Relaxed structures: InGa3Te2Se2

One point defect at a time was put into InGa3Te2Se2: Se vacancy (site 1 of 2); In vacancy. The perfect cell has 32 atoms. Its lattice was held, and the atoms relaxed.

InGa3Te2Se2 (R3m), relaxed in r2SCAN+D3(BJ)-ATM:
{"group": "R3m", "cell": {"a": 3.98, "c": 50.324}, "sites": [["Ga", "3a", 0, 0, 0.0287], ["Ga", "3a", 0, 0, 0.4681], ["Ga", "3a", 0, 0, 0.9804], ["In", "3a", 0, 0, 0.5199], ["Se", "3a", 0, 0, 0.1137], ["Se", "3a", 0, 0, 0.7163], ["Te", "3a", 0, 0, 0.2176], ["Te", "3a", 0, 0, 0.6214]]}

A neutral Se vacancy (site 1 of 2) in InGa3Te2Se2 (R3m), 32-atom cell, relaxed in r2SCAN+D3(BJ):
{"group": "R3m", "cell": {"a": 7.951, "c": 50.068}, "sites": [["Ga", "3a", 0, 0, 0.0199], ["Ga", "3a", 0, 0, 0.5323], ["Ga", "3a", 0, 0, 0.9712], ["Ga", "9b", 0.1669, 0.3338, 0.865], ["Ga", "9b", 0.1673, 0.3345, 0.3533], ["Ga", "9b", 0.2217, 0.1109, 0.6413], ["In", "3a", 0, 0, 0.4802], ["In", "9b", 0.0001, 0.5001, 0.4797], ["Se", "3a", 0, 0, 0.886], ["Se", "9b", 0.0021, 0.5011, 0.8865], ["Se", "9b", 0.1724, 0.3448, 0.6143], ["Te", "3a", 0, 0, 0.3779], ["Te", "3a", 0, 0, 0.7819], ["Te", "9b", 0.1673, 0.3347, 0.1154], ["Te", "9b", 0.1675, 0.3349, 0.7128]]}

A neutral Se vacancy (site 1 of 2) in InGa3Te2Se2 (R3m), 32-atom cell, relaxed in rVV10:
{"group": "R3m", "cell": {"a": 8.152, "c": 49.557}, "sites": [["Ga", "3a", 0, 0, 0.0204], ["Ga", "3a", 0, 0, 0.5339], ["Ga", "3a", 0, 0, 0.9699], ["Ga", "9b", 0.167, 0.3339, 0.8662], ["Ga", "9b", 0.1715, 0.3431, 0.3541], ["Ga", "9b", 0.1776, 0.3551, 0.3035], ["In", "3a", 0, 0, 0.48], ["In", "9b", 0.1669, 0.3338, 0.8125], ["Se", "3a", 0, 0, 0.8878], ["Se", "9b", 0.0015, 0.5007, 0.2806], ["Se", "9b", 0.0034, 0.5017, 0.8884], ["Te", "3a", 0, 0, 0.3782], ["Te", "3a", 0, 0, 0.7807], ["Te", "9b", 0.1678, 0.3355, 0.1143], ["Te", "9b", 0.1687, 0.3375, 0.7148]]}

A neutral Se vacancy (site 1 of 2) in InGa3Te2Se2 (R3m), 32-atom cell, relaxed in r2SCAN+D3(BJ)-ATM:
{"group": "R3m", "cell": {"a": 7.96, "c": 50.324}, "sites": [["Ga", "3a", 0, 0, 0.0198], ["Ga", "3a", 0, 0, 0.5321], ["Ga", "3a", 0, 0, 0.9713], ["Ga", "9b", 0.1669, 0.3337, 0.8648], ["Ga", "9b", 0.1674, 0.3348, 0.3532], ["Ga", "9b", 0.2215, 0.1108, 0.6415], ["In", "3a", 0, 0, 0.4802], ["In", "9b", 0.0002, 0.5001, 0.4797], ["Se", "3a", 0, 0, 0.8858], ["Se", "9b", 0.0019, 0.5009, 0.8861], ["Se", "9b", 0.1723, 0.3446, 0.6146], ["Te", "3a", 0, 0, 0.3777], ["Te", "3a", 0, 0, 0.7821], ["Te", "9b", 0.1672, 0.3345, 0.1157], ["Te", "9b", 0.1675, 0.335, 0.7127]]}

A neutral In vacancy in InGa3Te2Se2 (R3m), 32-atom cell, spin-polarized, relaxed in r2SCAN+D3(BJ):
{"group": "R3m", "cell": {"a": 7.951, "c": 50.068}, "sites": [["Ga", "3a", 0, 0, 0.0448], ["Ga", "3a", 0, 0, 0.4714], ["Ga", "3a", 0, 0, 0.5199], ["Ga", "9b", 0.0002, 0.5001, 0.4717], ["Ga", "9b", 0.0186, 0.5093, 0.0289], ["Ga", "9b", 0.1669, 0.3338, 0.8536], ["In", "9b", 0.0004, 0.5002, 0.9768], ["Se", "3a", 0, 0, 0.3876], ["Se", "3a", 0, 0, 0.7836], ["Se", "9b", 0.0008, 0.5004, 0.7836], ["Se", "9b", 0.0095, 0.5048, 0.3848], ["Te", "3a", 0, 0, 0.2786], ["Te", "3a", 0, 0, 0.8791], ["Te", "9b", 0.1672, 0.3344, 0.2126], ["Te", "9b", 0.1871, 0.3741, 0.6187]]}

A neutral In vacancy in InGa3Te2Se2 (R3m), 32-atom cell, spin-polarized, relaxed in rVV10:
{"group": "R3m", "cell": {"a": 8.152, "c": 49.557}, "sites": [["Ga", "3a", 0, 0, 0.0433], ["Ga", "3a", 0, 0, 0.4706], ["Ga", "3a", 0, 0, 0.5207], ["Ga", "9b", 0.0163, 0.5082, 0.0299], ["Ga", "9b", 0.1668, 0.3335, 0.8041], ["Ga", "9b", 0.1671, 0.3342, 0.8543], ["In", "9b", 0.1672, 0.3344, 0.3095], ["Se", "3a", 0, 0, 0.3888], ["Se", "3a", 0, 0, 0.782], ["Se", "9b", 0.0005, 0.5002, 0.7822], ["Se", "9b", 0.0084, 0.5042, 0.3863], ["Te", "3a", 0, 0, 0.2776], ["Te", "3a", 0, 0, 0.8804], ["Te", "9b", 0.1673, 0.3347, 0.214], ["Te", "9b", 0.1878, 0.3756, 0.6175]]}

A neutral In vacancy in InGa3Te2Se2 (R3m), 32-atom cell, spin-polarized, relaxed in r2SCAN+D3(BJ)-ATM:
{"group": "R3m", "cell": {"a": 7.96, "c": 50.324}, "sites": [["Ga", "3a", 0, 0, 0.0448], ["Ga", "3a", 0, 0, 0.4715], ["Ga", "3a", 0, 0, 0.5199], ["Ga", "9b", 0.0002, 0.5001, 0.4718], ["Ga", "9b", 0.0186, 0.5093, 0.0288], ["Ga", "9b", 0.1669, 0.3338, 0.8535], ["In", "9b", 0.0003, 0.5002, 0.9768], ["Se", "3a", 0, 0, 0.3873], ["Se", "3a", 0, 0, 0.7839], ["Se", "9b", 0.0008, 0.5004, 0.7839], ["Se", "9b", 0.0094, 0.5047, 0.3846], ["Te", "3a", 0, 0, 0.2789], ["Te", "3a", 0, 0, 0.8789], ["Te", "9b", 0.1672, 0.3343, 0.2123], ["Te", "9b", 0.187, 0.3739, 0.6189]]}
